Relaxed structures: HfRhSi

One point defect at a time was put into HfRhSi: Rh vacancy; Hf vacancy. The perfect cell has 24 atoms. Its lattice was held, and the atoms relaxed.

A neutral Rh vacancy in HfRhSi (Pnma), 24-atom cell, relaxed in r2SCAN:
23
Lattice="-6.4884 3.9 0 6.4884 3.9 0 0 -3.9 -7.408" pbc="T T T"
Rh 4.215 0.975 -6.909
Si -4.663 0.975 -6.62
Si 1.762 0.975 -6.544
Hf -0.095 -1.038 -6.005
Hf -0.095 2.988 -6.005
Hf -3.365 2.877 -5.117
Hf 3.124 2.973 -5.117
Si -1.485 0.975 -4.586
Si 4.998 0.975 -4.527
Rh 0.964 0.975 -4.244
Rh 0.961 4.875 -4.184
Rh -0.95 -0.958 -3.203
Rh -0.95 2.908 -3.203
Si -5.008 2.919 -2.852
Si 1.48 2.931 -2.852
Hf -3.086 0.975 -2.312
Hf 3.343 0.975 -2.31
Hf 0.104 0.975 -1.385
Hf 0.089 4.875 -1.404
Si 4.692 2.833 -0.797
Si -1.796 3.017 -0.797
Rh -4.225 2.89 -0.5
Rh 2.263 2.96 -0.5

A neutral Rh vacancy in HfRhSi (Pnma), 24-atom cell, relaxed in PBEsol:
23
Lattice="-6.4514 3.8848 0 6.4514 3.8848 0 0 -3.8848 -7.372" pbc="T T T"
Rh 4.187 0.971 -6.885
Si -4.62 0.971 -6.581
Si 1.745 0.971 -6.502
Hf -0.092 -1.033 -5.983
Hf -0.092 2.975 -5.983
Hf -3.348 2.875 -5.085
Hf 3.103 2.953 -5.085
Si -1.478 0.971 -4.584
Si 4.966 0.971 -4.514
Rh 0.958 0.971 -4.203
Rh 0.955 4.856 -4.165
Rh -0.949 -0.953 -3.196
Rh -0.949 2.896 -3.196
Si -4.981 2.905 -2.831
Si 1.47 2.923 -2.831
Hf -3.063 0.971 -2.315
Hf 3.322 0.971 -2.302
Hf 0.1 0.971 -1.367
Hf 0.097 4.856 -1.39
Si 4.666 2.818 -0.795
Si -1.785 3.01 -0.795
Rh -4.2 2.879 -0.493
Rh 2.252 2.949 -0.493

A neutral Hf vacancy in HfRhSi (Pnma), 24-atom cell, relaxed in r2SCAN:
23
Lattice="-6.4884 3.9 0 6.4884 3.9 0 0 -3.9 -7.408" pbc="T T T"
Rh -2.236 0.975 -6.876
Rh 4.258 0.975 -6.914
Si -4.728 0.975 -6.611
Si 1.844 0.975 -6.502
Hf -0.157 -0.918 -6.059
Hf -0.157 2.868 -6.059
Hf -3.373 2.873 -5.044
Hf 3.115 2.977 -5.044
Si 5.026 0.975 -4.604
Si -1.458 0.975 -4.388
Rh 0.988 0.975 -4.186
Rh 0.998 4.875 -4.239
Rh -0.932 -1.013 -3.227
Rh -0.932 2.963 -3.227
Si -4.991 2.863 -2.81
Si 1.498 2.987 -2.81
Hf 3.374 0.975 -2.332
Hf 0.061 0.975 -1.448
Hf 0.169 4.875 -1.329
Si -1.866 2.878 -0.946
Si 4.622 2.972 -0.946
Rh -4.248 2.936 -0.48
Rh 2.241 2.914 -0.48

A neutral Hf vacancy in HfRhSi (Pnma), 24-atom cell, relaxed in PBEsol:
23
Lattice="-6.4514 3.8848 0 6.4514 3.8848 0 0 -3.8848 -7.372" pbc="T T T"
Rh -2.226 0.971 -6.856
Rh 4.23 0.971 -6.893
Si -4.703 0.971 -6.567
Si 1.827 0.971 -6.462
Hf -0.157 -0.916 -6.034
Hf -0.157 2.859 -6.034
Hf -3.351 2.867 -5.014
Hf 3.1 2.96 -5.014
Si 4.993 0.971 -4.587
Si -1.459 0.971 -4.378
Rh 0.98 0.971 -4.156
Rh 0.988 4.856 -4.214
Rh -0.922 -1.009 -3.213
Rh -0.922 2.952 -3.213
Si -4.949 2.846 -2.788
Si 1.502 2.981 -2.788
Hf 3.353 0.971 -2.334
Hf 0.07 0.971 -1.433
Hf 0.156 4.856 -1.319
Si -1.856 2.866 -0.951
Si 4.595 2.961 -0.951
Rh -4.222 2.92 -0.469
Rh 2.229 2.908 -0.469
